Relaxed structures: YScHf2P4

In YScHf2P4, one P atom in 16 (next to 3 Hf, 1 Sc and 2 Y) was replaced by As or Sb. All runs used one cell of 32 atoms, in which the atoms and the lattice relaxed.

YScHf2P4 (P2/m), relaxed in r2SCAN:
{"group": "P2/m", "cell": {"a": 6.531, "b": 3.777, "c": 6.59, "beta": 109.27}, "sites": [["Hf", "1f", 0, 0.5, 0.5], ["Hf", "1g", 0.5, 0, 0.5], ["P", "2m", 0.2532, 0, 0.7411], ["P", "2n", 0.2607, 0.5, 0.2636], ["Sc", "1e", 0.5, 0.5, 0], ["Y", "1a", 0, 0, 0]]}

YScHf2P4 (P2/m), relaxed in PBEsol:
{"group": "P2/m", "cell": {"a": 6.46, "b": 3.736, "c": 6.522, "beta": 109.28}, "sites": [["Hf", "1f", 0, 0.5, 0.5], ["Hf", "1g", 0.5, 0, 0.5], ["P", "2m", 0.2539, 0, 0.7426], ["P", "2n", 0.2605, 0.5, 0.2623], ["Sc", "1e", 0.5, 0.5, 0], ["Y", "1a", 0, 0, 0]]}

YScHf2P4 (P2/m), relaxed in HSE06:
{"group": "P2/m", "cell": {"a": 6.514, "b": 3.768, "c": 6.575, "beta": 109.26}, "sites": [["Hf", "1f", 0, 0.5, 0.5], ["Hf", "1g", 0.5, 0, 0.5], ["P", "2m", 0.2537, 0, 0.7424], ["P", "2n", 0.2604, 0.5, 0.2623], ["Sc", "1e", 0.5, 0.5, 0], ["Y", "1a", 0, 0, 0]]}

As substituting for P (next to 3 Hf, 1 Sc and 2 Y) in YScHf2P4 (P2/m), 1 in 16, relaxed in r2SCAN:
32
Lattice="4.3599 0 6.2371 -6.543 7.5698 -0.0071 -6.543 -7.5698 -0.0071" pbc="T T T"
Sc -9.818 -1.892 -0.005
Sc -3.275 -1.893 0.002
Y -6.539 0.006 0
Sc -3.275 1.892 -0.003
Y -6.539 3.779 0
As -5.405 -5.677 1.628
P -2.222 -3.784 1.614
P -5.413 -1.889 1.637
P -8.765 -0.001 1.607
P -2.222 0.001 1.611
P -5.412 1.892 1.639
P -2.222 3.784 1.611
P -5.413 5.674 1.637
Hf -4.343 -3.735 3.137
Hf -7.628 -1.894 3.107
Hf -1.085 -1.891 3.115
Hf -4.367 0.003 3.109
Hf -7.632 1.892 3.104
Hf -1.143 1.892 3.137
Hf -4.367 3.782 3.109
Hf -4.343 7.52 3.137
P -3.316 -5.677 4.581
P -6.504 -3.786 4.61
P -3.31 -1.867 4.591
P -6.507 0 4.61
P 0.039 0.001 4.617
P -3.317 1.892 4.59
P -6.507 3.785 4.61
P -3.31 5.652 4.591
Y -2.198 -3.759 6.207
Sc -5.422 1.892 6.186
Y -2.198 7.544 6.207

As substituting for P (next to 3 Hf, 1 Sc and 2 Y) in YScHf2P4 (P2/m), 1 in 16, relaxed in PBEsol:
32
Lattice="4.3117 0 6.1717 -6.4724 7.4871 -0.0058 -6.4724 -7.4871 -0.0058" pbc="T T T"
Sc -9.712 -1.871 -0.005
Sc -3.239 -1.872 0.001
Y -6.468 0.007 0.002
Sc -3.239 1.872 -0.002
Y -6.468 3.737 0.002
As -5.345 -5.615 1.606
P -2.2 -3.744 1.588
P -5.354 -1.869 1.612
P -8.673 0 1.583
P -2.2 0.001 1.586
P -5.352 1.872 1.616
P -2.2 3.742 1.586
P -5.354 5.612 1.612
Hf -4.296 -3.691 3.107
Hf -7.548 -1.873 3.077
Hf -1.076 -1.87 3.082
Hf -4.321 0.003 3.077
Hf -7.55 1.872 3.074
Hf -1.13 1.872 3.105
Hf -4.321 3.741 3.077
Hf -4.296 7.435 3.107
P -3.283 -5.615 4.54
P -3.283 1.872 4.55
P -6.433 -3.746 4.572
P -3.276 -1.843 4.553
P -6.436 0 4.572
P 0.039 0.002 4.578
P -6.436 3.743 4.572
P -3.276 5.587 4.553
Y -2.177 -3.716 6.142
Sc -5.364 1.872 6.124
Y -2.177 7.46 6.142

As substituting for P (next to 3 Hf, 1 Sc and 2 Y) in YScHf2P4 (P2/m), 1 in 16, relaxed in HSE06:
32
Lattice="4.3492 0 6.2238 -6.5266 7.5519 -0.0073 -6.5266 -7.5519 -0.0073" pbc="T T T"
Sc -9.793 -1.887 -0.006
Sc -3.267 -1.889 0.001
Y -6.522 0.006 0
Sc -3.267 1.888 -0.002
Y -6.522 3.77 0
As -5.391 -5.664 1.619
P -2.217 -3.775 1.602
P -5.399 -1.885 1.625
P -8.744 -0.001 1.595
P -2.217 0.001 1.599
P -5.397 1.888 1.627
P -2.217 3.775 1.599
P -5.399 5.661 1.625
Hf -4.331 -3.725 3.131
Hf -7.61 -1.889 3.1
Hf -1.083 -1.886 3.108
Hf -4.356 0.003 3.101
Hf -7.611 1.888 3.096
Hf -1.141 1.888 3.131
Hf -4.356 3.773 3.101
Hf -4.331 7.5 3.131
P -3.309 -5.664 4.578
P -6.486 -3.777 4.608
P -3.302 -1.861 4.59
P -6.49 0 4.608
P 0.04 0.001 4.615
P -3.309 1.888 4.588
P -6.49 3.776 4.608
P -3.302 5.637 4.59
Y -2.193 -3.749 6.192
Sc -5.408 1.888 6.171
Y -2.193 7.525 6.192

Sb substituting for P (next to 3 Hf, 1 Sc and 2 Y) in YScHf2P4 (P2/m), 1 in 16, relaxed in r2SCAN:
32
Lattice="4.3844 0 6.2717 -6.5742 7.6087 -0.0111 -6.5742 -7.6087 -0.0111" pbc="T T T"
Sc -9.872 -1.902 -0.001
Sc -3.298 -1.902 0.011
Y -6.56 0.021 0.01
Y -6.56 3.783 0.01
Sb -5.408 -5.707 1.634
P -2.23 -3.8 1.629
P -5.44 -1.891 1.642
P -8.805 -0.004 1.618
P -2.235 0.001 1.618
P -5.436 1.902 1.648
P -2.235 3.804 1.618
P -5.44 5.695 1.642
Hf -7.652 -1.903 3.118
Hf -1.078 -1.901 3.129
Hf -4.392 0.013 3.115
Hf -7.667 1.902 3.112
Hf -4.392 3.791 3.115
Hf -4.323 -3.649 3.204
Hf -1.231 1.902 3.181
Hf -4.323 7.454 3.204
P -3.333 -5.707 4.59
P -6.531 -3.805 4.627
P -3.315 -1.814 4.625
P -6.541 -0.002 4.622
P 0.043 0 4.638
P -3.334 1.902 4.615
P -6.541 3.806 4.622
P -3.315 5.619 4.625
Sc -5.39 1.902 6.136
Y -2.24 -3.721 6.187
Y -2.24 7.525 6.187
Sc 1.093 1.902 6.262

Sb substituting for P (next to 3 Hf, 1 Sc and 2 Y) in YScHf2P4 (P2/m), 1 in 16, relaxed in PBEsol:
32
Lattice="4.3356 0 6.205 -6.5025 7.5239 -0.0099 -6.5025 -7.5239 -0.0099" pbc="T T T"
Sc -9.763 -1.881 -0.003
Sc -3.261 -1.881 0.007
Y -6.487 0.025 0.013
Y -6.487 3.737 0.013
Sb -5.343 -5.643 1.616
P -2.212 -3.762 1.601
P -5.381 -1.87 1.616
P -8.714 0 1.591
P -2.21 0.001 1.592
P -5.374 1.881 1.625
P -2.21 3.761 1.592
P -5.381 5.632 1.616
Hf -7.574 -1.881 3.087
Hf -1.071 -1.881 3.097
Hf -4.346 0.014 3.082
Hf -7.583 1.881 3.082
Hf -1.215 1.881 3.149
Hf -4.346 3.748 3.082
Hf -4.275 -3.6 3.175
Hf -4.275 7.362 3.175
P -3.302 -5.643 4.545
P -6.46 -3.766 4.585
P -3.279 -1.785 4.588
P -6.47 -0.001 4.586
P 0.043 0.004 4.595
P -3.3 1.881 4.573
P -6.47 3.763 4.586
P -3.279 5.547 4.588
Y -2.219 -3.677 6.121
Sc -5.33 1.881 6.074
Y -2.219 7.439 6.121
Sc 1.081 1.881 6.197

Sb substituting for P (next to 3 Hf, 1 Sc and 2 Y) in YScHf2P4 (P2/m), 1 in 16, relaxed in HSE06:
32
Lattice="4.3733 0 6.2573 -6.5577 7.5896 -0.0109 -6.5577 -7.5896 -0.0109" pbc="T T T"
Sc -9.847 -1.897 -0.001
Sc -3.29 -1.898 0.01
Y -6.543 0.022 0.011
Y -6.543 3.773 0.011
Sb -5.393 -5.692 1.628
P -2.227 -3.792 1.617
P -5.426 -1.887 1.63
P -8.785 -0.003 1.606
P -2.229 0.001 1.605
P -5.42 1.897 1.637
P -2.229 3.794 1.605
P -5.426 5.682 1.63
Hf -7.634 -1.897 3.111
Hf -1.077 -1.897 3.122
Hf -4.382 0.013 3.107
Hf -7.645 1.897 3.105
Hf -4.382 3.782 3.107
Hf -4.312 -3.637 3.197
Hf -1.228 1.897 3.174
Hf -4.312 7.432 3.197
P -3.327 -5.692 4.584
P -6.514 -3.796 4.624
P -3.307 -1.807 4.624
P -6.524 -0.002 4.62
P 0.044 0.001 4.635
P -3.327 1.897 4.612
P -6.524 3.797 4.62
P -3.307 5.601 4.624
Sc -5.377 1.897 6.122
Y -2.235 -3.713 6.173
Sc 1.09 1.897 6.249
Y -2.235 7.508 6.173
